Ni2As (P4/nmm)

Ni2As was built from Cu2As (P4/nmm) by replacing Cu by Ni.

Structure relaxed by r2SCAN in our DFT code. Relaxed separately: PBEsol (our DFT code).

Computing times, on virtual CPUs of a shared AMD EPYC server
Method | k-points | One run
r2SCAN (our DFT code) | 10×10×6 | 47 s on 1 CPU
PBEsol (our DFT code) | 10×10×6 | 31 s on 1 CPU
r2SCAN+rVV10 (our DFT code) | 10×10×6 | 35 s on 1 CPU
rMS-RPBEl (VASP) | 10×10×6 | not given
HSE06 (our DFT code) | 8×8×5 | 61 s on 4 CPUs
N12-SX (VASP) | 8×8×6 | not given
PBEsol+DMFT (w2dynamics) | 14×14×8 | not given
One run is the wall time to compute the 6-atom cell from scratch, at fixed geometry with those k-points, plus any analysis of its bands, orbitals and charges, which differs between methods. N12-SX (VASP) takes its exact exchange from every second k-point along each axis. DMFT's k-points and times are for primitive cells, which can have fewer atoms, and one run covers its bands and all the iterations of its loop.

A machine-learned potential finds that this structure, once disturbed, distorts and gains at least 16 meV per atom. The properties listed below are for a state with no moment on Ni. The plasma energy is the unscreened one, from the bands' slopes on the Fermi surface, which was sampled on a fine grid of its own, and not on the k-mesh. It is not the plasmon's energy, which is shifted by transitions between bands. Among metals that have been measured, Drude fits to optical data mostly come within 10% of such values for simple and noble metals. They are up to about 40% lower for transition metals and their compounds, and lower still for strongly correlated ones. The mean over directions is a root mean square. The product ρλ of resistivity and mean free path follows from the Fermi surface alone, which was sampled on a fine grid of its own, and not on the k-mesh. It assumes one mean free path λ for all electrons, and gives neither ρ nor λ by itself. The smaller it is, the less resistivity a thin film's or wire's surfaces add. As a guide to real films it is rough: among metals that have been measured, fits to resistivity against thickness match it for some, and are larger for most, at times tenfold. The mean over directions is a harmonic one.

The crystal is tetragonal (P4/nmm). Its primitive cell in POSCAR format:
Ni2As
1.0
3.5777 0 0
0 3.5777 0
0 0 5.7949
Ni As
4 2
Direct
0 0 0
0.5 0.5 0
0.5 0 0.3342
0 0.5 0.6658
0.5 0 0.7292
0 0.5 0.2708

Property | r2SCAN | PBEsol
Formation energy (eV/atom) | −0.211 | −0.260
Volume per atom (Å³) | 12.36 | 12.18
Drude plasma energy (mean over directions), in eV | 4.99 | 4.93
Resistivity times mean free path, ρλ (mean over directions), in 10⁻¹⁶ Ω m² | 8.0 | 8.0

It has no band gap in r2SCAN, and the states at the Fermi level are mainly Ni d. It has none in HSE06 or N12-SX either. Dynamical mean-field theory (PBEsol+DMFT in w2dynamics; U = 8.5 eV and J = 0.93 eV on Ni d; a static U of 2 eV on As p) describes the paramagnet at 600 K. Such results depend on U and J, and some true Mott insulators stay metals. The paramagnet is a Fermi liquid. It has a mass enhancement of 1.4 and no large unscreened d moment.

At 0 K, PBEsol finds it unstable against strain.